Relaxed structures: C2H9N4O4P

Hydrostatic pressure was applied to C2H9N4O4P. The atoms and the lattice relaxed at each pressure.

C2H9N4O4P (Cc), relaxed in r2SCAN+D4 (our DFT code):
{"group": "Cc", "cell": {"a": 6.63, "b": 6.677, "c": 16.196, "beta": 96.57}, "sites": [["C", "4a", 0.1453, 0.0208, 0.2969], ["C", "4a", 0.4066, 0.0577, 0.708], ["H", "4a", 0.0802, 0.3436, 0.1237], ["H", "4a", 0.0903, 0.0874, 0.6795], ["H", "4a", 0.2009, 0.4517, 0.4795], ["H", "4a", 0.2237, 0.1346, 0.4117], ["H", "4a", 0.2749, 0.1081, 0.0129], ["H", "4a", 0.3179, 0.2002, 0.5962], ["H", "4a", 0.3431, 0.4847, 0.2551], ["H", "4a", 0.3948, 0.4461, 0.8575], ["H", "4a", 0.4252, 0.0787, 0.351], ["N", "4a", 0.2056, 0.0412, 0.7239], ["N", "4a", 0.277, 0.0742, 0.3607], ["N", "4a", 0.4338, 0.1455, 0.6362], ["N", "4a", 0.4485, 0.476, 0.8026], ["O", "4a", 0.0485, 0.4957, 0.7576], ["O", "4a", 0.0997, 0.2541, 0.5024], ["O", "4a", 0.2765, 0.4309, 0.9579], ["O", "4a", 0.3721, 0.361, 0.112], ["P", "4a", 0.388, 0.2844, 0.0259]]}

C2H9N4O4P (Cc), at 1 GPa, relaxed in HSE06+D3 (VASP):
{"group": "Cc", "cell": {"a": 6.537, "b": 6.555, "c": 16.032, "beta": 96.75}, "sites": [["C", "4a", 0.1474, 0.019, 0.298], ["C", "4a", 0.4066, 0.0661, 0.7075], ["H", "4a", 0.0829, 0.3295, 0.1239], ["H", "4a", 0.0871, 0.0992, 0.6806], ["H", "4a", 0.1939, 0.4622, 0.4772], ["H", "4a", 0.2304, 0.1462, 0.4111], ["H", "4a", 0.2725, 0.089, 0.0128], ["H", "4a", 0.3177, 0.2208, 0.597], ["H", "4a", 0.3395, 0.4803, 0.2584], ["H", "4a", 0.3965, 0.4412, 0.8602], ["H", "4a", 0.4323, 0.0851, 0.3496], ["N", "4a", 0.205, 0.0495, 0.7245], ["N", "4a", 0.2829, 0.0798, 0.3605], ["N", "4a", 0.4343, 0.1598, 0.6363], ["N", "4a", 0.4494, 0.4789, 0.8052], ["O", "4a", 0.0514, 0.4982, 0.7564], ["O", "4a", 0.0984, 0.2675, 0.5006], ["O", "4a", 0.2685, 0.4146, 0.9561], ["O", "4a", 0.3714, 0.3489, 0.1109], ["P", "4a", 0.3845, 0.2694, 0.0244]]}

C2H9N4O4P (Cc), at 1 GPa, relaxed in rVV10 (our DFT code):
{"group": "Cc", "cell": {"a": 6.6, "b": 6.545, "c": 16.07, "beta": 97.3}, "sites": [["C", "4a", 0.1499, 0.0214, 0.2984], ["C", "4a", 0.4085, 0.0669, 0.7078], ["H", "4a", 0.0825, 0.3242, 0.1238], ["H", "4a", 0.0878, 0.1011, 0.6807], ["H", "4a", 0.1881, 0.4725, 0.4745], ["H", "4a", 0.2328, 0.1515, 0.4124], ["H", "4a", 0.2776, 0.0738, 0.014], ["H", "4a", 0.3161, 0.2278, 0.5972], ["H", "4a", 0.3408, 0.4798, 0.2584], ["H", "4a", 0.3991, 0.4358, 0.8604], ["H", "4a", 0.4355, 0.0938, 0.3511], ["N", "4a", 0.2065, 0.0494, 0.7247], ["N", "4a", 0.2862, 0.0849, 0.3616], ["N", "4a", 0.4341, 0.1656, 0.6366], ["N", "4a", 0.4517, 0.4778, 0.8056], ["O", "4a", 0.0542, 0.4956, 0.7564], ["O", "4a", 0.0987, 0.268, 0.5004], ["O", "4a", 0.2547, 0.3997, 0.9525], ["O", "4a", 0.3661, 0.3472, 0.1108], ["P", "4a", 0.3819, 0.261, 0.0241]]}

C2H9N4O4P (Cc), at 1 GPa, relaxed in r2SCAN+D3(BJ) (our DFT code):
{"group": "Cc", "cell": {"a": 6.576, "b": 6.496, "c": 15.878, "beta": 97.62}, "sites": [["C", "4a", 0.1522, 0.0234, 0.2982], ["C", "4a", 0.4097, 0.0643, 0.7079], ["H", "4a", 0.0812, 0.3265, 0.1235], ["H", "4a", 0.0899, 0.098, 0.6801], ["H", "4a", 0.1839, 0.4687, 0.4752], ["H", "4a", 0.2347, 0.152, 0.4127], ["H", "4a", 0.2689, 0.081, 0.0145], ["H", "4a", 0.3156, 0.224, 0.597], ["H", "4a", 0.3459, 0.4811, 0.2569], ["H", "4a", 0.4021, 0.4355, 0.8597], ["H", "4a", 0.4366, 0.0935, 0.3519], ["N", "4a", 0.2085, 0.0466, 0.7244], ["N", "4a", 0.288, 0.0856, 0.362], ["N", "4a", 0.434, 0.1625, 0.6363], ["N", "4a", 0.4548, 0.4758, 0.8048], ["O", "4a", 0.0548, 0.4944, 0.757], ["O", "4a", 0.0911, 0.2695, 0.5001], ["O", "4a", 0.2555, 0.4067, 0.9534], ["O", "4a", 0.3672, 0.3506, 0.1114], ["P", "4a", 0.3781, 0.2653, 0.0243]]}

C2H9N4O4P (Cc), at 1 GPa, relaxed in r2SCAN+D4 (our DFT code):
{"group": "Cc", "cell": {"a": 6.586, "b": 6.52, "c": 15.885, "beta": 97.62}, "sites": [["C", "4a", 0.152, 0.0237, 0.2981], ["C", "4a", 0.4097, 0.0629, 0.708], ["H", "4a", 0.0808, 0.3289, 0.1234], ["H", "4a", 0.0904, 0.0962, 0.6799], ["H", "4a", 0.1848, 0.4664, 0.4756], ["H", "4a", 0.2338, 0.1509, 0.4129], ["H", "4a", 0.2676, 0.0855, 0.0142], ["H", "4a", 0.3157, 0.221, 0.5967], ["H", "4a", 0.3466, 0.4811, 0.2564], ["H", "4a", 0.4016, 0.4367, 0.8593], ["H", "4a", 0.4358, 0.0928, 0.3522], ["N", "4a", 0.2087, 0.0453, 0.7243], ["N", "4a", 0.2872, 0.0856, 0.3621], ["N", "4a", 0.4338, 0.1596, 0.6361], ["N", "4a", 0.4547, 0.4756, 0.8044], ["O", "4a", 0.0545, 0.4941, 0.7572], ["O", "4a", 0.0908, 0.2683, 0.5005], ["O", "4a", 0.2581, 0.4108, 0.9538], ["O", "4a", 0.3676, 0.3525, 0.1117], ["P", "4a", 0.3784, 0.2681, 0.0245]]}

C2H9N4O4P (Cc), at 2 GPa, relaxed in HSE06+D3 (VASP):
{"group": "Cc", "cell": {"a": 6.521, "b": 6.461, "c": 15.718, "beta": 97.44}, "sites": [["C", "4a", 0.1515, 0.0204, 0.2986], ["C", "4a", 0.4089, 0.0722, 0.7077], ["H", "4a", 0.0839, 0.3168, 0.1236], ["H", "4a", 0.0881, 0.1085, 0.6806], ["H", "4a", 0.1842, 0.4746, 0.4749], ["H", "4a", 0.2353, 0.1599, 0.4119], ["H", "4a", 0.267, 0.0723, 0.0136], ["H", "4a", 0.3173, 0.2375, 0.597], ["H", "4a", 0.3427, 0.4755, 0.2583], ["H", "4a", 0.4001, 0.4343, 0.8609], ["H", "4a", 0.4376, 0.0956, 0.3506], ["N", "4a", 0.2076, 0.0551, 0.7247], ["N", "4a", 0.2883, 0.0886, 0.3616], ["N", "4a", 0.4351, 0.1714, 0.6359], ["N", "4a", 0.4533, 0.4796, 0.8059], ["O", "4a", 0.055, 0.4999, 0.2569], ["O", "4a", 0.0923, 0.2806, 0.4998], ["O", "4a", 0.2581, 0.3995, 0.9534], ["O", "4a", 0.3678, 0.3408, 0.1116], ["P", "4a", 0.3783, 0.256, 0.0239]]}

C2H9N4O4P (Cc), at 2 GPa, relaxed in rVV10 (our DFT code):
{"group": "Cc", "cell": {"a": 6.58, "b": 6.44, "c": 15.8, "beta": 97.73}, "sites": [["C", "4a", 0.1529, 0.0211, 0.2991], ["C", "4a", 0.4102, 0.0736, 0.7077], ["H", "4a", 0.0839, 0.311, 0.1236], ["H", "4a", 0.0886, 0.1119, 0.6811], ["H", "4a", 0.1799, 0.4843, 0.4723], ["H", "4a", 0.2363, 0.1645, 0.4125], ["H", "4a", 0.273, 0.0575, 0.015], ["H", "4a", 0.3169, 0.247, 0.5978], ["H", "4a", 0.3427, 0.475, 0.259], ["H", "4a", 0.4017, 0.4305, 0.8614], ["H", "4a", 0.4394, 0.1028, 0.3511], ["N", "4a", 0.2085, 0.0562, 0.7251], ["N", "4a", 0.2903, 0.0919, 0.3622], ["N", "4a", 0.4351, 0.1779, 0.6363], ["N", "4a", 0.4547, 0.4801, 0.8068], ["O", "4a", 0.0569, 0.497, 0.7562], ["O", "4a", 0.0941, 0.2807, 0.4995], ["O", "4a", 0.247, 0.3855, 0.9499], ["O", "4a", 0.3636, 0.3394, 0.1112], ["P", "4a", 0.3769, 0.248, 0.0235]]}

C2H9N4O4P (Cc), at 2 GPa, relaxed in r2SCAN+D3(BJ) (our DFT code):
{"group": "Cc", "cell": {"a": 6.559, "b": 6.399, "c": 15.588, "beta": 98.08}, "sites": [["C", "4a", 0.1553, 0.0234, 0.2989], ["C", "4a", 0.4116, 0.0713, 0.7079], ["H", "4a", 0.0825, 0.3128, 0.1233], ["H", "4a", 0.0908, 0.1089, 0.6803], ["H", "4a", 0.1757, 0.4809, 0.4731], ["H", "4a", 0.2383, 0.1661, 0.4129], ["H", "4a", 0.2638, 0.0647, 0.0153], ["H", "4a", 0.316, 0.2423, 0.5972], ["H", "4a", 0.3483, 0.4753, 0.2574], ["H", "4a", 0.405, 0.4298, 0.8607], ["H", "4a", 0.4405, 0.1036, 0.352], ["N", "4a", 0.2106, 0.0534, 0.7246], ["N", "4a", 0.2921, 0.0938, 0.3627], ["N", "4a", 0.435, 0.1748, 0.6359], ["N", "4a", 0.4579, 0.4778, 0.8059], ["O", "4a", 0.0576, 0.4967, 0.757], ["O", "4a", 0.0862, 0.2829, 0.4994], ["O", "4a", 0.2479, 0.3923, 0.9509], ["O", "4a", 0.3645, 0.3419, 0.1121], ["P", "4a", 0.373, 0.2519, 0.0238]]}

C2H9N4O4P (Cc), at 2 GPa, relaxed in r2SCAN+D4 (our DFT code):
{"group": "Cc", "cell": {"a": 6.564, "b": 6.412, "c": 15.619, "beta": 98.08}, "sites": [["C", "4a", 0.1552, 0.0238, 0.2988], ["C", "4a", 0.4115, 0.0695, 0.7079], ["H", "4a", 0.0823, 0.3152, 0.1234], ["H", "4a", 0.091, 0.1068, 0.6802], ["H", "4a", 0.1765, 0.4783, 0.4733], ["H", "4a", 0.238, 0.1643, 0.413], ["H", "4a", 0.2631, 0.0684, 0.015], ["H", "4a", 0.316, 0.2397, 0.5973], ["H", "4a", 0.3484, 0.4762, 0.2572], ["H", "4a", 0.4046, 0.4305, 0.8604], ["H", "4a", 0.4402, 0.1025, 0.3522], ["N", "4a", 0.2106, 0.0517, 0.7246], ["N", "4a", 0.2917, 0.0935, 0.3626], ["N", "4a", 0.4348, 0.1722, 0.6359], ["N", "4a", 0.4577, 0.477, 0.8056], ["O", "4a", 0.0574, 0.4957, 0.7571], ["O", "4a", 0.0863, 0.2811, 0.4996], ["O", "4a", 0.2496, 0.3959, 0.9511], ["O", "4a", 0.3647, 0.344, 0.112], ["P", "4a", 0.3732, 0.2546, 0.0239]]}

C2H9N4O4P (Cc), at 3 GPa, relaxed in HSE06+D3 (VASP):
{"group": "Cc", "cell": {"a": 6.503, "b": 6.372, "c": 15.538, "beta": 97.7}, "sites": [["C", "4a", 0.1536, 0.0214, 0.2992], ["C", "4a", 0.4106, 0.074, 0.7075], ["H", "4a", 0.0852, 0.3108, 0.1233], ["H", "4a", 0.0888, 0.1127, 0.6808], ["H", "4a", 0.1777, 0.4826, 0.4731], ["H", "4a", 0.237, 0.1673, 0.4125], ["H", "4a", 0.2646, 0.0606, 0.0149], ["H", "4a", 0.318, 0.2484, 0.5975], ["H", "4a", 0.3444, 0.4732, 0.2587], ["H", "4a", 0.4015, 0.4304, 0.8615], ["H", "4a", 0.4403, 0.1025, 0.351], ["N", "4a", 0.2093, 0.0569, 0.7249], ["N", "4a", 0.2909, 0.0935, 0.3623], ["N", "4a", 0.4359, 0.1767, 0.6354], ["N", "4a", 0.4554, 0.4799, 0.8067], ["O", "4a", 0.0574, 0.4985, 0.7565], ["O", "4a", 0.0893, 0.2884, 0.4991], ["O", "4a", 0.2516, 0.389, 0.9512], ["O", "4a", 0.3663, 0.3374, 0.1116], ["P", "4a", 0.3747, 0.2475, 0.0235]]}

C2H9N4O4P (Cc), at 3 GPa, relaxed in rVV10 (our DFT code):
{"group": "Cc", "cell": {"a": 6.568, "b": 6.35, "c": 15.609, "beta": 98.01}, "sites": [["C", "4a", 0.155, 0.0228, 0.2995], ["C", "4a", 0.4118, 0.0749, 0.7076], ["H", "4a", 0.0852, 0.304, 0.1235], ["H", "4a", 0.0895, 0.1154, 0.6808], ["H", "4a", 0.174, 0.4898, 0.4706], ["H", "4a", 0.238, 0.1717, 0.4133], ["H", "4a", 0.2701, 0.0482, 0.0162], ["H", "4a", 0.3178, 0.2583, 0.5985], ["H", "4a", 0.3447, 0.4731, 0.2589], ["H", "4a", 0.4029, 0.4265, 0.8619], ["H", "4a", 0.4416, 0.1113, 0.3516], ["N", "4a", 0.21, 0.0571, 0.7249], ["N", "4a", 0.2928, 0.0971, 0.363], ["N", "4a", 0.4361, 0.1836, 0.636], ["N", "4a", 0.4566, 0.4797, 0.8073], ["O", "4a", 0.059, 0.4949, 0.756], ["O", "4a", 0.0909, 0.2868, 0.4991], ["O", "4a", 0.2412, 0.3776, 0.9481], ["O", "4a", 0.3618, 0.3378, 0.1115], ["P", "4a", 0.3734, 0.2416, 0.0232]]}

C2H9N4O4P (Cc), at 3 GPa, relaxed in r2SCAN+D3(BJ) (our DFT code):
{"group": "Cc", "cell": {"a": 6.544, "b": 6.301, "c": 15.414, "beta": 98.36}, "sites": [["C", "4a", 0.1572, 0.0242, 0.2993], ["C", "4a", 0.4129, 0.073, 0.7078], ["H", "4a", 0.0843, 0.3065, 0.1233], ["H", "4a", 0.0914, 0.1132, 0.6801], ["H", "4a", 0.1701, 0.4855, 0.4714], ["H", "4a", 0.2406, 0.1729, 0.4137], ["H", "4a", 0.261, 0.0552, 0.0162], ["H", "4a", 0.3173, 0.2536, 0.5978], ["H", "4a", 0.3494, 0.4737, 0.2574], ["H", "4a", 0.4062, 0.4262, 0.8613], ["H", "4a", 0.443, 0.11, 0.3523], ["N", "4a", 0.2118, 0.0553, 0.7245], ["N", "4a", 0.2947, 0.098, 0.3634], ["N", "4a", 0.4362, 0.1804, 0.6356], ["N", "4a", 0.4595, 0.478, 0.8065], ["O", "4a", 0.0594, 0.4949, 0.757], ["O", "4a", 0.0834, 0.2884, 0.499], ["O", "4a", 0.2424, 0.3849, 0.949], ["O", "4a", 0.3625, 0.34, 0.1122], ["P", "4a", 0.3695, 0.2455, 0.0234]]}

C2H9N4O4P (Cc), at 3 GPa, relaxed in r2SCAN+D4 (our DFT code):
{"group": "Cc", "cell": {"a": 6.553, "b": 6.329, "c": 15.391, "beta": 98.38}, "sites": [["C", "4a", 0.1573, 0.0245, 0.2993], ["C", "4a", 0.413, 0.0732, 0.7078], ["H", "4a", 0.0837, 0.3066, 0.1232], ["H", "4a", 0.092, 0.1133, 0.6801], ["H", "4a", 0.1705, 0.4858, 0.4717], ["H", "4a", 0.2403, 0.1737, 0.4136], ["H", "4a", 0.2597, 0.0573, 0.016], ["H", "4a", 0.3171, 0.2531, 0.5976], ["H", "4a", 0.3501, 0.4731, 0.2573], ["H", "4a", 0.4062, 0.4262, 0.8611], ["H", "4a", 0.4426, 0.11, 0.3524], ["N", "4a", 0.2123, 0.0554, 0.7246], ["N", "4a", 0.2943, 0.0991, 0.3634], ["N", "4a", 0.4358, 0.1798, 0.6353], ["N", "4a", 0.4597, 0.4778, 0.8063], ["O", "4a", 0.0594, 0.4956, 0.7571], ["O", "4a", 0.0829, 0.2897, 0.4992], ["O", "4a", 0.2441, 0.3863, 0.9492], ["O", "4a", 0.3625, 0.3398, 0.1126], ["P", "4a", 0.3693, 0.2461, 0.0235]]}
